Triclinic KRb3I4Br2Cl2 from first principles

This crystal was modelled from RbICl (P-1) by making a 1 + 1 superlattice of Cl and Br (100) planes (on the ordered crystal's own axes), then replacing 25% of the Rb by K in an ordered pattern.

Our DFT code relaxed the cell in PBEsol, with our DFT code's soft PAW datasets, plane waves to 420 eV, Gaussian smearing of 0.02 eV. A copy was also relaxed with the hybrid HSE06 (our DFT code).

Computing times, on virtual CPUs of a shared AMD EPYC server
Method | k-points | One run
PBEsol (our DFT code) | 4×4×2 | 1.7 min on 1 CPU
r2SCAN (our DFT code) | 4×4×2 | 74 s on 1 CPU
MGGAC (VASP) | 4×4×2 | not given
HSE06 (our DFT code) | 3×3×2 | 2 min on 2 CPUs
One run is the wall time to compute the 12-atom cell from scratch, at fixed geometry with those k-points, plus any analysis of its bands, orbitals and charges, which differs between methods. Semilocal runs correct the energies, forces and stresses of HSE06 (our DFT code) for a coarse k-mesh, and a single run's time leaves them out.

Spin-orbit coupling is left out of the properties listed below, though the crystal holds I. The formation energy's elemental references include the Br2 molecule and the I2 molecule. The HSE06 k-mesh is coarse, which can put its gap about 0.05 eV off.

data_KRb3I4Br2Cl2
_symmetry_space_group_name_H-M 'P1'
_symmetry_Int_Tables_number 1
_cell_length_a 6.6
_cell_length_b 6.605
_cell_length_c 11.606
_cell_angle_alpha 81.8
_cell_angle_beta 81.57
_cell_angle_gamma 89.76
loop_
_atom_site_label
_atom_site_fract_x
_atom_site_fract_y
_atom_site_fract_z
Br1 0.0268 0.7866 0.8768
Br2 0.5267 0.2824 0.8807
Cl1 0.4715 0.7076 0.1273
Cl2 0.9754 0.2145 0.1289
K1 0.4557 0.2114 0.164
Rb1 0.9527 0.7106 0.1726
Rb2 0.0414 0.2947 0.8332
Rb3 0.5402 0.7912 0.835
I1 0.1799 0.7727 0.6109
I2 0.6731 0.2644 0.6121
I3 0.333 0.7361 0.3788
I4 0.8236 0.2277 0.3797

Property | Method and value
Band gap (eV) | PBEsol gives 1.97, HSE06 gives 3.03
Formation energy (eV/atom) | PBEsol gives −1.375, HSE06 gives −1.372
Volume per atom (Å³) | PBEsol gives 41.27, HSE06 gives 44.44
Bulk modulus (GPa) | PBEsol gives 10, HSE06 gives 9

In PBEsol the gap is indirect; the valence edge is mainly I p; the conduction edge is mainly I p. The machine-learned potential PET-MAD-S 1.6 has no result, as it relaxes the crystal to another structure.

At 0 K, PBEsol finds a vibration that is very soft or unstable, though HSE06 finds no imaginary vibration at the zone centre. Its PBEsol energy of mixing from Rb2I2BrCl and K2I2BrCl in the Cm structure is +4 meV/atom.